Au6Ag5Ge (Immm)

The starting structure is a calculated one from the Alexandria database (agm006136856).

How was it computed?
Structure relaxed by r2SCAN in our DFT code. Relaxed separately: PBEsol (our DFT code) and the machine-learned potential PET-OMat-S.

Computing times, on virtual CPUs of a shared AMD EPYC server
Method | k-points | One run
r2SCAN (our DFT code) | 9×9×9 | 2.3 min on 2 CPUs
r2SCAN (VASP) | 9×9×9 | not given
PBEsol (our DFT code) | 9×9×9 | 95 s on 2 CPUs
r2SCAN+SOC (our DFT code) | 9×9×9 | 76 s on 12 CPUs
HSE06 (our DFT code) | 9×9×9 | 1.9 min on 16 CPUs
PET-OMat-S | n/a | under 1 s on 1 CPU
One run is the wall time to compute the 12-atom cell from scratch, at fixed geometry with those k-points, plus any analysis of its bands, orbitals and charges, which differs between methods.

The density of states is a broadened average over interpolated bands, and can be 20% or more from the value at the Fermi level itself.

Where are the atoms?
data_Au6Ag5Ge
_symmetry_space_group_name_H-M 'Immm'
_symmetry_Int_Tables_number 71
_cell_length_a 4.139
_cell_length_b 8.167
_cell_length_c 12.381
_cell_angle_alpha 90
_cell_angle_beta 90
_cell_angle_gamma 90
loop_
_atom_site_label
_atom_site_fract_x
_atom_site_fract_y
_atom_site_fract_z
Ge1 0 0.5 0
Ag1 0 0 0
Ag2 0 0 0.3285
Ag3 0.5 0 0.163
Au1 0 0.2442 0.5
Au2 0 0.2527 0.1664

What does the calculation predict?
Property | r2SCAN | PBEsol | PET-OMat-S
Formation energy (eV/atom) | −0.014 | −0.029 | −0.040
Volume per atom (Å³) | 17.44 | 16.87 | 17.92
Bulk modulus (GPa) | n/a | 140 | 103
Density of states within 0.4 eV of E_F (states/eV per atom) | 0.28 | 0.30 | n/a
Shear modulus (GPa) | n/a | 23 | 14
Debye temperature from elasticity (K) | n/a | 166 | 130
Highest phonon at Γ (cm⁻¹) | n/a | 160 | 142

It has no band gap in r2SCAN. It has none in HSE06 either.

What is known of its stability?
At 0 K, PBEsol finds no imaginary vibration at the zone centre.